Trigonal GaNbCS from first principles

This crystal was built from ScNbCS (R3m; itself made from ZrN by substitution) by replacing Sc by Ga.

Method
Structure relaxed by r2SCAN in the program VASP. Relaxed separately: PBEsol (VASP) and the machine-learned potential PET-OMat-S.

Computing times, on virtual CPUs of a shared server
Method | k-points | One run
r2SCAN (VASP) | 13×13×13 | 5.4 min on 2 CPUs
PBEsol (VASP) | 13×13×13 | 4.7 min on 1 CPU
PET-OMat-S | n/a | under 1 s on 1 CPU
One run is the wall time to compute the 4-atom cell from scratch, at fixed geometry with those k-points, plus any analysis of its bands, orbitals and charges, which differs between methods.

The density of states is a broadened average over interpolated bands, and can be 20% or more from the value at the Fermi level itself. The formation energy's elemental references include diamond-cubic C and the S8 molecule. The Fermi velocity is from interpolated bands, which at times puts it 10 to 20% too low.

Structure
The crystal is trigonal (R3m). Its primitive cell in JSON:
{"lattice_angstrom": [[0.0, -2.7841, -1.6074], [0.0, 2.7841, -1.6074], [6.1715, 0.928, 1.6074]], "species": ["C", "S", "Ga", "Nb"], "fractional": [[0.9892, 0.4946, 0.4839], [0.9842, 0.9921, 0.9763], [0.5538, 0.7769, 0.3307], [0.4728, 0.2364, 0.7092]]}

Properties
Property | Method and value
Formation energy (eV/atom) | r2SCAN gives −0.343, PBEsol gives −0.332, PET-OMat-S gives −0.191
Volume per atom (Å³) | r2SCAN gives 13.81, PBEsol gives 13.38, PET-OMat-S gives 14.14
Bulk modulus (GPa) | PET-OMat-S gives 98
Density of states at E_F (states/eV per atom) | r2SCAN gives 0.19, PBEsol gives 0.19
Mean Fermi velocity (10⁵ m/s) | r2SCAN gives 4.1, PBEsol gives 4.2

It has no band gap in r2SCAN, and the states at the Fermi level are mainly Nb d.

Stability
At 0 K, PET-OMat-S finds no imaginary vibration in a supercell of 16 atoms.